Relaxed structures: ZnSe

Biaxial strain was applied to ZnSe in the (11-20) plane. Positive strain is tensile. The atoms and the rest of the lattice relaxed, so that the only stress is the imposed one.

ZnSe (P63mc), relaxed in PBEsol+D3 (GPAW):
{"group": "P6_3mc", "cell": {"a": 3.936, "c": 6.456}, "sites": [["Se", "2b", "1/3", "2/3", 0.3797], ["Zn", "2b", "1/3", "2/3", 0.0053]]}

ZnSe (P63mc), -1% biaxial strain in the (11-20) plane, relaxed in r2SCAN (VASP):
{"group": "Cmc2_1", "cell": {"a": 4.031, "b": 6.855, "c": 6.507}, "sites": [["Se", "4a", 0, 0.3308, 0.6197], ["Zn", "4a", 0, 0.3335, 0.9953]]}

ZnSe (P63mc), -1% biaxial strain in the (11-20) plane, relaxed in PBEsol (VASP):
{"group": "Cmc2_1", "cell": {"a": 4.015, "b": 6.824, "c": 6.473}, "sites": [["Se", "4a", 0, 0.3305, 0.6197], ["Zn", "4a", 0, 0.3336, 0.9953]]}

ZnSe (P63mc), -1% biaxial strain in the (11-20) plane, relaxed in LDA (SIESTA):
{"group": "Cmc2_1", "cell": {"a": 4.012, "b": 6.812, "c": 6.447}, "sites": [["Se", "4a", 0, 0.3295, 0.6192], ["Zn", "4a", 0, 0.3345, 0.9958]]}

ZnSe (P63mc), +1% biaxial strain in the (11-20) plane, relaxed in r2SCAN (VASP):
{"group": "Cmc2_1", "cell": {"a": 3.968, "b": 6.994, "c": 6.639}, "sites": [["Se", "4a", 0, 0.3357, 0.1213], ["Zn", "4a", 0, 0.3331, 0.4937]]}

ZnSe (P63mc), +1% biaxial strain in the (11-20) plane, relaxed in PBEsol (VASP):
{"group": "Cmc2_1", "cell": {"a": 3.948, "b": 6.962, "c": 6.604}, "sites": [["Se", "4a", 0, 0.3358, 0.1212], ["Zn", "4a", 0, 0.3331, 0.4938]]}

ZnSe (P63mc), +1% biaxial strain in the (11-20) plane, relaxed in LDA (SIESTA):
{"group": "Cmc2_1", "cell": {"a": 3.936, "b": 6.95, "c": 6.577}, "sites": [["Se", "4a", 0, 0.3362, 0.121], ["Zn", "4a", 0, 0.333, 0.494]]}

ZnSe (P63mc), +2% biaxial strain in the (11-20) plane, relaxed in r2SCAN (VASP):
{"group": "Cmc2_1", "cell": {"a": 3.941, "b": 7.063, "c": 6.705}, "sites": [["Se", "4a", 0, 0.3376, 0.1218], ["Zn", "4a", 0, 0.3331, 0.4932]]}

ZnSe (P63mc), +2% biaxial strain in the (11-20) plane, relaxed in PBEsol (VASP):
{"group": "Cmc2_1", "cell": {"a": 3.919, "b": 7.031, "c": 6.669}, "sites": [["Se", "4a", 0, 0.3379, 0.1218], ["Zn", "4a", 0, 0.333, 0.4932]]}

ZnSe (P63mc), +2% biaxial strain in the (11-20) plane, relaxed in PBEsol+D3 (GPAW):
{"group": "Cmc2_1", "cell": {"a": 3.871, "b": 6.953, "c": 6.585}, "sites": [["Se", "4a", 0, 0.3384, 0.1219], ["Zn", "4a", 0, 0.333, 0.4931]]}

ZnSe (P63mc), +2% biaxial strain in the (11-20) plane, relaxed in LDA (SIESTA):
{"group": "Cmc2_1", "cell": {"a": 3.903, "b": 7.018, "c": 6.642}, "sites": [["Se", "4a", 0, 0.3389, 0.1218], ["Zn", "4a", 0, 0.3325, 0.4932]]}

ZnSe (P63mc), +2% biaxial strain in the (11-20) plane, other dimensions held, relaxed in r2SCAN (VASP):
{"group": "Cmc2_1", "cell": {"a": 3.998, "b": 7.063, "c": 6.705}, "sites": [["Se", "4a", 0, 0.3357, 0.1213], ["Zn", "4a", 0, 0.3332, 0.4937]]}

ZnSe (P63mc), +2% biaxial strain in the (11-20) plane, other dimensions held, relaxed in PBEsol (VASP):
{"group": "Cmc2_1", "cell": {"a": 3.98, "b": 7.031, "c": 6.669}, "sites": [["Se", "4a", 0, 0.3358, 0.1211], ["Zn", "4a", 0, 0.3331, 0.4939]]}

ZnSe (P63mc), +2% biaxial strain in the (11-20) plane, other dimensions held, relaxed in LDA (SIESTA):
{"group": "Cmc2_1", "cell": {"a": 3.973, "b": 7.018, "c": 6.642}, "sites": [["Se", "4a", 0, 0.3362, 0.121], ["Zn", "4a", 0, 0.3329, 0.494]]}
